Relaxed structures: LaScNi2Ga2

In LaScNi2Ga2, a fraction x of the Sc atoms was replaced by Mg. Every composition used one cell of 12 atoms with 2 of these sites, and the atoms and the lattice relaxed.

LaScNi2Ga2 (C2/m), relaxed in PBEsol (our DFT code):
{"group": "C2/m", "cell": {"a": 7.37, "b": 4.253, "c": 6.812, "beta": 90.03}, "sites": [["Ga", "4i", 0.1667, 0.5, 0.3029], ["La", "2a", 0, 0, 0], ["Ni", "4i", 0.1666, 0.5, 0.6905], ["Sc", "2c", 0, 0, 0.5]]}

LaScNi2Ga2 (C2/m), relaxed in N12 (VASP):
{"group": "C2/m", "cell": {"a": 7.404, "b": 4.271, "c": 6.782, "beta": 90.03}, "sites": [["Ga", "4i", 0.1669, 0.5, 0.6955], ["La", "2a", 0, 0, 0], ["Ni", "4i", 0.1664, 0.5, 0.309], ["Sc", "2c", 0, 0, 0.5]]}

La2MgScNi4Ga4 (C2/m), relaxed in N12 (VASP):
{"group": "C2/m", "cell": {"a": 15.54, "b": 4.237, "c": 7.344, "beta": 118.13}, "sites": [["Ga", "4i", 0.0942, 0.5, 0.9316], ["Ga", "4i", 0.1005, 0, 0.431], ["La", "4i", 0.2486, 0, 0.244], ["Mg", "2a", 0, 0, 0], ["Ni", "4i", 0.088, 0, 0.7532], ["Ni", "4i", 0.0963, 0.5, 0.2652], ["Sc", "2d", 0, 0.5, 0.5]]}

La2MgScNi4Ga4 (C2/m), relaxed in r2SCAN (our DFT code):
{"group": "C2/m", "cell": {"a": 15.862, "b": 4.237, "c": 7.35, "beta": 117.59}, "sites": [["Ga", "4i", 0.0953, 0.5, 0.2581], ["Ga", "4i", 0.0996, 0, 0.7688], ["La", "4i", 0.2481, 0, 0.2499], ["Mg", "2a", 0, 0, 0], ["Ni", "4i", 0.0847, 0, 0.4198], ["Ni", "4i", 0.0947, 0.5, 0.926], ["Sc", "2d", 0, 0.5, 0.5]]}

La2MgScNi4Ga4 (C2/m), relaxed in HSE06 (our DFT code):
{"group": "C2/m", "cell": {"a": 15.785, "b": 4.253, "c": 7.405, "beta": 117.62}, "sites": [["Ga", "4i", 0.0944, 0.5, 0.9313], ["Ga", "4i", 0.0996, 0, 0.4298], ["La", "4i", 0.2476, 0, 0.2451], ["Mg", "2a", 0, 0, 0], ["Ni", "4i", 0.0848, 0, 0.7487], ["Ni", "4i", 0.0967, 0.5, 0.2651], ["Sc", "2d", 0, 0.5, 0.5]]}

La2MgScNi4Ga4 (C2/m), relaxed in HSE12s (our DFT code):
{"group": "C2/m", "cell": {"a": 15.919, "b": 4.245, "c": 7.395, "beta": 117.63}, "sites": [["Ga", "4i", 0.096, 0.5, 0.9332], ["Ga", "4i", 0.1003, 0, 0.4301], ["La", "4i", 0.2482, 0, 0.2464], ["Mg", "2a", 0, 0, 0], ["Ni", "4i", 0.0806, 0, 0.7447], ["Ni", "4i", 0.0889, 0.5, 0.2576], ["Sc", "2d", 0, 0.5, 0.5]]}

LaMgNi2Ga2 (C2/m), relaxed in PBEsol (our DFT code):
{"group": "C2/m", "cell": {"a": 7.248, "b": 4.184, "c": 6.952, "beta": 90.05}, "sites": [["Ga", "4i", 0.1666, 0.5, 0.7074], ["La", "2a", 0, 0, 0], ["Mg", "2c", 0, 0, 0.5], ["Ni", "4i", 0.1669, 0.5, 0.3509]]}

LaMgNi2Ga2 (C2/m), relaxed in HSE12s (our DFT code):
{"group": "C2/m", "cell": {"a": 7.29, "b": 4.207, "c": 7.109, "beta": 90.08}, "sites": [["Ga", "4i", 0.1668, 0.5, 0.7045], ["La", "2a", 0, 0, 0], ["Mg", "2c", 0, 0, 0.5], ["Ni", "4i", 0.1669, 0.5, 0.3611]]}
